Crystal record: TaHfS2Se2 (P-6m2)

This crystal was modelled from TaMoS2Se2 (P-6m2; itself made from MoS2 by substitution) by replacing Mo by Hf.

How was it computed?
rev-vdW-DF2: plane-wave DFT (VASP), gave the structure

Computing times, on virtual CPUs of a shared Intel Xeon server
Method | k-points | One run
rev-vdW-DF2 (VASP) | 12×12×3 | 1.7 min on 1 CPU
One run is the wall time to compute the 6-atom cell from scratch, at fixed geometry with those k-points, plus any analysis of its bands, orbitals and charges, which differs between methods.

The formation energy's elemental references include the S8 molecule. The density of states is a broadened average over interpolated bands, and can be 20% or more from the value at the Fermi level itself.

Where are the atoms?
{"space_group": "P-6m2 (No. 187)", "abc_angstrom": [3.471, 3.471, 12.6], "angles": [90, 90, 120], "sites": [["S", "2i", 0.6667, 0.3333, 0.3792], ["Se", "2h", 0.3333, 0.6667, 0.1373], ["Hf", "1e", 0.6667, 0.3333, 0], ["Ta", "1d", 0.3333, 0.6667, 0.5]]}

What does the calculation predict?
Property | rev-vdW-DF2
Formation energy (eV/atom) | −1.120
Volume per atom (Å³) | 21.91
Density of states at E_F (states/eV per atom) | 0.55

It has no band gap in rev-vdW-DF2, and the states at the Fermi level are mainly Ta d.